Relaxed structures: SnGeSb2Te5

One point defect at a time was put into SnGeSb2Te5: Te vacancy (site 4 of 5); Te interstitial; Li interstitial. The perfect cell has 36 atoms. Its lattice was held, and the atoms relaxed.

SnGeSb2Te5 (Cm), relaxed in PBEsol:
{"group": "Cm", "cell": {"a": 13.478, "b": 6.101, "c": 9.489, "beta": 134.23}, "sites": [["Ge", "2a", 0.0149, 0.5, 0.0225], ["Sb", "2a", 0.1883, 0.5, 0.7902], ["Sb", "2a", 0.3072, 0, 0.1948], ["Sn", "2a", 0.4116, 0.5, 0.6273], ["Te", "2a", 0.0003, 0, 0.0098], ["Te", "2a", 0.0942, 0.5, 0.3844], ["Te", "2a", 0.2012, 0, 0.7898], ["Te", "2a", 0.2879, 0.5, 0.1867], ["Te", "2a", 0.3944, 0, 0.5946]]}

A neutral Te vacancy (site 4 of 5) in SnGeSb2Te5 (Cm), 36-atom cell, spin-polarized, relaxed in PBEsol:
35
Lattice="-0.0869 9.4888 6.1013 -0.0869 9.4888 -6.1013 -9.6581 -0.0003 6.1013" pbc="T T T"
Te -2.922 8.663 -3.026
Te -1.095 12.348 -3.049
Sn -1.042 2.688 0
Ge -4.641 4.61 0
Te -2.077 5.751 0
Sb -3.541 8.39 0
Te -0.126 9.347 0
Sb -6.818 10.602 0
Te -4.024 11.414 0
Sn -1.012 12.162 0
Ge -4.796 14.175 0
Te -2.155 15.18 0
Te -0.186 18.92 0
Te -8.768 6.743 2.842
Sb -7.824 3.842 3.042
Sn -5.706 7.488 2.997
Te -2.922 8.663 3.026
Te -1.095 12.348 3.049
Te -4.921 14.156 3.036
Sb -1.978 15.337 3.045
Te -4.834 4.668 3.066
Sb -1.891 5.848 3.056
Ge -9.544 9.472 3.065
Te -6.917 10.48 3.065
Sb -7.911 13.331 3.06
Sn -5.793 16.976 3.104
Te -7.702 3.824 6.101
Te -5.914 7.509 6.101
Sb -3.081 8.511 6.101
Sb -7.018 10.491 6.101
Te -4.061 11.436 6.101
Te -7.843 13.362 6.101
Ge -9.544 9.472 9.137
Te -6.917 10.48 9.137
Te -8.768 6.743 9.36

A neutral Te interstitial in SnGeSb2Te5 (Cm), 36-atom cell, relaxed in PBEsol:
37
Lattice="-0.0869 9.4888 6.1013 -0.0869 9.4888 -6.1013 -9.6581 -0.0003 6.1013" pbc="T T T"
Te -2.896 8.611 -3.065
Te -1.123 12.226 -3.045
Sn -1.058 2.873 0
Ge -4.677 4.724 0
Te -1.984 5.768 0
Te -5.673 7.61 0
Sb -3.004 8.703 0
Sb -6.832 10.568 0
Te -4.027 11.484 0
Sn -1.015 12.203 0
Ge -4.931 14.202 0
Te -2.296 15.127 0
Te -4.885 4.624 3.033
Te -8.812 6.718 2.998
Te -6.895 10.448 3.039
Te -1.123 12.226 3.045
Sb -7.982 13.232 3.045
Sb -2.157 15.269 3.047
Sn -5.85 16.945 3.045
Sb -7.895 3.743 3.057
Sb -2.071 5.781 3.054
Sn -5.763 7.457 3.056
Te -2.896 8.611 3.065
Ge -9.603 9.55 3.071
Te -4.972 14.113 3.068
Te -7.766 3.893 6.101
Te -5.946 7.444 6.101
Sb -3.103 8.579 6.101
Te -9.619 9.382 6.101
Te -0.146 9.52 6.101
Sb -6.825 10.37 6.101
Te -4.01 11.44 6.101
Te -7.751 13.267 6.101
Te -8.835 16.15 6.101
Ge -9.603 9.55 9.131
Te -8.812 6.718 9.204
Te -6.895 10.448 9.163

A neutral Li interstitial in SnGeSb2Te5 (Cm), 36-atom cell, relaxed in PBEsol:
37
Lattice="-0.0869 9.4888 6.1013 -0.0869 9.4888 -6.1013 -9.6581 -0.0003 6.1013" pbc="T T T"
Te -1.125 12.304 -3.052
Te -2.955 8.645 -3.05
Sn -0.902 2.777 0
Ge -4.718 4.7 0
Te -2.055 5.732 0
Te -5.886 7.577 0
Sb -3.011 8.573 0
Sb -6.802 10.538 0
Te -4.024 11.467 0
Sn -0.967 12.181 0
Ge -4.836 14.138 0
Te -2.164 15.196 0
Te -0.174 18.923 0
Te -8.828 6.725 2.897
Te -4.865 4.645 3.049
Sn -5.782 7.45 3.045
Te -2.955 8.645 3.05
Sb -2.094 15.294 3.047
Sb -7.903 3.769 3.051
Sb -2.007 5.805 3.054
Ge -9.605 9.462 3.055
Te -6.944 10.449 3.053
Te -1.125 12.304 3.052
Sb -7.99 13.258 3.051
Te -4.952 14.134 3.052
Sn -5.869 16.939 3.056
Te -7.737 3.916 6.101
Te -5.905 7.561 6.101
Sb -3.081 8.55 6.101
Te -9.715 9.36 6.101
Sb -6.754 10.463 6.101
Te -4.015 11.468 6.101
Te -7.819 13.361 6.101
Li -8.878 16.128 6.101
Ge -9.605 9.462 9.147
Te -6.944 10.449 9.15
Te -8.828 6.725 9.306
